Ta2Ni3PdAu2 (Ibam)

Ta2Ni3PdAu2 was modelled from TaPd2Cu (I4/mmm) by replacing Cu by Au, then replacing 75% of the Pd by Ni in an ordered pattern, then rearranging the Ni and Pd atoms into a pattern of space group Ibam.

Method
Our DFT code relaxed the cell in r2SCAN, with our DFT code's soft PAW datasets, plane waves to 500 eV, Gaussian smearing of 0.1 eV. That geometry also served for the hybrid HSE06 (our DFT code). A copy was also relaxed with PBEsol (our DFT code).

Computing times, on virtual CPUs of a shared AMD EPYC server
Method | k-points | One run
r2SCAN (our DFT code) | 6×6×6 | 88 s on 2 CPUs
r2SCAN (VASP) | 6×6×6 | not given
PBEsol (our DFT code) | 6×6×6 | 1.9 min on 1 CPU
r2SCAN+rVV10 (our DFT code) | 6×6×6 | 1.9 min on 4 CPUs
HSE06 (our DFT code) | 6×6×6 | 97 s on 16 CPUs
HISS (our DFT code) | 6×6×6 | 95 s on 16 CPUs
One run is the wall time to compute the 16-atom cell from scratch, at fixed geometry with those k-points, plus any analysis of its bands, orbitals and charges, which differs between methods.

A machine-learned potential finds that this structure, once disturbed, distorts and gains at least 31 meV per atom. The properties listed below are for a state with no moment on Ni. HSE06 tends to make a metal's bands too wide and its moments too large, so a GGA is often nearer to measurement. The density of states is a broadened average over interpolated bands, and can be 20% or more from the value at the Fermi level itself.

Structure
data_Ta2Ni3PdAu2
_symmetry_space_group_name_H-M 'Ibam'
_symmetry_Int_Tables_number 72
_cell_length_a 5.582
_cell_length_b 11.077
_cell_length_c 7.404
_cell_angle_alpha 90
_cell_angle_beta 90
_cell_angle_gamma 90
loop_
_atom_site_label
_atom_site_fract_x
_atom_site_fract_y
_atom_site_fract_z
Au1 0.2387 0.3705 0
Ni1 0 0.2499 0.25
Ni2 0 0.5 0.25
Pd1 0 0 0.25
Ta1 0.2536 0.1264 0

Properties
Property | Method and value
Formation energy (eV/atom) | r2SCAN gives −0.175, PBEsol gives −0.232
Volume per atom (Å³) | r2SCAN gives 14.31, PBEsol gives 14.11
Bulk modulus (GPa) | PBEsol gives 231
Density of states within 0.4 eV of E_F (states/eV per atom) | r2SCAN gives 0.71, HSE06 gives 0.54, PBEsol gives 0.72

It has no band gap in r2SCAN, and the states at the Fermi level are mainly Ta d and Ni d. It has none in HSE06 or HISS either. The force field EAM disagrees on the bulk modulus, giving 169 GPa. The machine-learned potential SevenNet-l3i5 has no result, as it relaxes the crystal to another structure.

Stability
At 0 K, PBEsol finds no imaginary vibration at the zone centre. In r2SCAN another ordering, of space group Ibam, lies 26 meV/atom lower.